Relaxed structures: Fe2Co2Pd3Ni

In Fe2Co2Pd3Ni, one Pd atom in 12 (next to 4 Co, 4 Fe and 4 Pd) was replaced by Zn or Pb. All runs used one cell of 32 atoms, in which the atoms and the lattice relaxed.

Fe2Co2Pd3Ni (P2/m), spin-polarized, relaxed in PBEsol:
{"group": "P2/m", "cell": {"a": 4.516, "b": 2.605, "c": 8.576, "beta": 99.83}, "sites": [["Co", "1c", 0, 0, 0.5], ["Co", "1d", 0.5, 0, 0], ["Fe", "2m", 0.2519, 0, 0.2396], ["Ni", "1b", 0, 0.5, 0], ["Pd", "1h", 0.5, 0.5, 0.5], ["Pd", "2n", 0.2399, 0.5, 0.7544]]}

Fe2Co2Pd3Ni (P2/m), spin-polarized, relaxed in r2SCAN:
{"group": "P2/m", "cell": {"a": 4.563, "b": 2.631, "c": 8.685, "beta": 100.06}, "sites": [["Co", "1c", 0, 0, 0.5], ["Co", "1d", 0.5, 0, 0], ["Fe", "2m", 0.2531, 0, 0.2394], ["Ni", "1b", 0, 0.5, 0], ["Pd", "1h", 0.5, 0.5, 0.5], ["Pd", "2n", 0.2385, 0.5, 0.7545]]}

Zn substituting for Pd (next to 4 Co, 4 Fe and 4 Pd) in Fe2Co2Pd3Ni (P2/m), 1 in 12, spin-polarized, relaxed in PBEsol:
{"group": "C2/m", "cell": {"a": 9.048, "b": 10.348, "c": 9.02, "beta": 110.51}, "sites": [["Co", "8j", 0.2497, 0.1242, 0.4986], ["Co", "8j", 0.25, 0.125, 0.9999], ["Fe", "8j", 0.0039, 0.1249, 0.761], ["Fe", "8j", 0.004, 0.3756, 0.7592], ["Ni", "2a", 0, 0, 0], ["Ni", "2b", 0, 0.5, 0], ["Ni", "4g", 0, 0.2505, 0], ["Pd", "2d", 0, 0.5, 0.5], ["Pd", "4h", 0, 0.2461, 0.5], ["Pd", "4i", 0.2445, 0, 0.2446], ["Pd", "4i", 0.2482, 0.5, 0.248], ["Pd", "8j", 0.2441, 0.2506, 0.2455], ["Zn", "2c", 0, 0, 0.5]]}

Pb substituting for Pd (next to 4 Co, 4 Fe and 4 Pd) in Fe2Co2Pd3Ni (P2/m), 1 in 12, spin-polarized, relaxed in PBEsol:
{"group": "C2/m", "cell": {"a": 9.095, "b": 10.451, "c": 9.08, "beta": 110.15}, "sites": [["Co", "8j", 0.242, 0.3706, 0.4971], ["Co", "8j", 0.2488, 0.3752, 0.997], ["Fe", "8j", 0.0047, 0.377, 0.7583], ["Fe", "8j", 0.0083, 0.1308, 0.7734], ["Ni", "2a", 0, 0, 0], ["Ni", "2b", 0, 0.5, 0], ["Ni", "4g", 0, 0.254, 0], ["Pb", "2c", 0, 0, 0.5], ["Pd", "2d", 0, 0.5, 0.5], ["Pd", "4h", 0, 0.252, 0.5], ["Pd", "4i", 0.2415, 0, 0.248], ["Pd", "4i", 0.2418, 0.5, 0.2386], ["Pd", "8j", 0.2439, 0.2508, 0.2449]]}

Pb substituting for Pd (next to 4 Co, 4 Fe and 4 Pd) in Fe2Co2Pd3Ni (P2/m), 1 in 12, spin-polarized, relaxed in r2SCAN:
{"group": "C2/m", "cell": {"a": 9.195, "b": 10.567, "c": 9.202, "beta": 109.99}, "sites": [["Co", "8j", 0.241, 0.37, 0.4971], ["Co", "8j", 0.2476, 0.375, 0.9961], ["Fe", "8j", 0.0047, 0.3792, 0.7586], ["Fe", "8j", 0.0081, 0.1324, 0.7752], ["Ni", "2a", 0, 0, 0], ["Ni", "2b", 0, 0.5, 0], ["Ni", "4g", 0, 0.2547, 0], ["Pb", "2c", 0, 0, 0.5], ["Pd", "2d", 0, 0.5, 0.5], ["Pd", "4h", 0, 0.2516, 0.5], ["Pd", "4i", 0.2399, 0, 0.2486], ["Pd", "4i", 0.2437, 0.5, 0.2382], ["Pd", "8j", 0.244, 0.2508, 0.245]]}
